Relaxed structures: Sc2TaNbGe2

The outermost plane of Sc on both faces of a (001) film of Sc2TaNbGe2 was replaced by Ti, Zr or Hf. The film has 12 atoms in its cell. They relaxed, at the in-plane lattice that an earlier step gave it.

A (001) film of Sc2TaNbGe2, about 15 Å thick, relaxed in PBEsol:
12
Lattice="3.8825 0 0 0 3.8825 0 0 0 25.5383" pbc="T T F"
Sc 1.941 0 6.631
Ge 0 1.941 7.104
Ta 0 0 9.071
Nb 1.941 1.941 9.074
Ge 1.941 0 11.04
Sc 0 1.941 11.706
Sc 1.941 0 13.833
Ge 0 1.941 14.499
Ta 0 0 16.467
Nb 1.941 1.941 16.464
Ge 1.941 0 18.434
Sc 0 1.941 18.908

A (001) film of Sc2TaNbGe2, about 15 Å thick, relaxed in r2SCAN:
12
Lattice="3.8825 0 0 0 3.8825 0 0 0 25.5383" pbc="T T F"
Sc 1.941 0 6.554
Ge 0 1.941 7.04
Ta 0 0 9.029
Nb 1.941 1.941 9.034
Ge 1.941 0 11.016
Sc 0 1.941 11.698
Sc 1.941 0 13.84
Ge 0 1.941 14.522
Ta 0 0 16.51
Nb 1.941 1.941 16.504
Ge 1.941 0 18.498
Sc 0 1.941 18.984

A (001) film of Sc2TaNbGe2, about 15 Å thick, with Ti for the outermost Sc, spin-polarized, relaxed in PBEsol:
12
Lattice="3.8825 0 0 0 3.8825 0 0 0 25.2781" pbc="T T F"
Ti 1.941 0 6.742
Ge 0 1.941 6.903
Ta 0 0 8.919
Nb 1.941 1.941 8.931
Ge 1.941 0 10.908
Sc 0 1.941 11.578
Sc 1.941 0 13.7
Ge 0 1.941 14.37
Nb 1.941 1.941 16.347
Ta 0 0 16.359
Ge 1.941 0 18.375
Ti 0 1.941 18.536

A (001) film of Sc2TaNbGe2, about 15 Å thick, with Ti for the outermost Sc, spin-polarized, relaxed in r2SCAN (doubtful):
12
Lattice="3.8825 0 0 0 3.8825 0 0 0 25.2781" pbc="T T F"
Ti 1.941 0 6.61
Ge 0 1.941 6.842
Ta 0 0 8.88
Nb 1.941 1.941 8.894
Ge 1.941 0 10.857
Sc 0 1.941 11.562
Sc 1.941 0 13.716
Ge 0 1.941 14.421
Ta 0 0 16.398
Nb 1.941 1.941 16.384
Ge 1.941 0 18.437
Ti 0 1.941 18.668

A (001) film of Sc2TaNbGe2, about 15 Å thick, with Zr for the outermost Sc, relaxed in PBEsol:
12
Lattice="3.8825 0 0 0 3.8825 0 0 0 25.2781" pbc="T T F"
Zr 1.941 0 6.53
Ge 0 1.941 6.925
Ta 0 0 8.913
Nb 1.941 1.941 8.917
Ge 1.941 0 10.889
Sc 0 1.941 11.592
Sc 1.941 0 13.686
Ge 0 1.941 14.389
Ta 0 0 16.365
Nb 1.941 1.941 16.361
Ge 1.941 0 18.353
Zr 0 1.941 18.748

A (001) film of Sc2TaNbGe2, about 15 Å thick, with Zr for the outermost Sc, relaxed in r2SCAN:
12
Lattice="3.8825 0 0 0 3.8825 0 0 0 25.2781" pbc="T T F"
Zr 1.941 0 6.453
Ge 0 1.941 6.87
Ta 0 0 8.868
Nb 1.941 1.941 8.879
Ge 1.941 0 10.865
Sc 0 1.941 11.587
Sc 1.941 0 13.691
Ge 0 1.941 14.413
Ta 0 0 16.41
Nb 1.941 1.941 16.399
Ge 1.941 0 18.408
Zr 0 1.941 18.826

A (001) film of Sc2TaNbGe2, about 15 Å thick, with Hf for the outermost Sc, relaxed in PBEsol:
12
Lattice="3.8825 0 0 0 3.8825 0 0 0 25.2781" pbc="T T F"
Hf 1.941 0 6.61
Ge 0 1.941 6.894
Ta 0 0 8.907
Nb 1.941 1.941 8.911
Ge 1.941 0 10.889
Sc 0 1.941 11.598
Sc 1.941 0 13.68
Ge 0 1.941 14.389
Ta 0 0 16.371
Nb 1.941 1.941 16.367
Ge 1.941 0 18.385
Hf 0 1.941 18.668

A (001) film of Sc2TaNbGe2, about 15 Å thick, with Hf for the outermost Sc, relaxed in r2SCAN:
12
Lattice="3.8825 0 0 0 3.8825 0 0 0 25.2781" pbc="T T F"
Hf 1.941 0 6.537
Ge 0 1.941 6.833
Ta 0 0 8.861
Nb 1.941 1.941 8.872
Ge 1.941 0 10.863
Sc 0 1.941 11.595
Sc 1.941 0 13.683
Ge 0 1.941 14.415
Ta 0 0 16.417
Nb 1.941 1.941 16.406
Ge 1.941 0 18.445
Hf 0 1.941 18.741
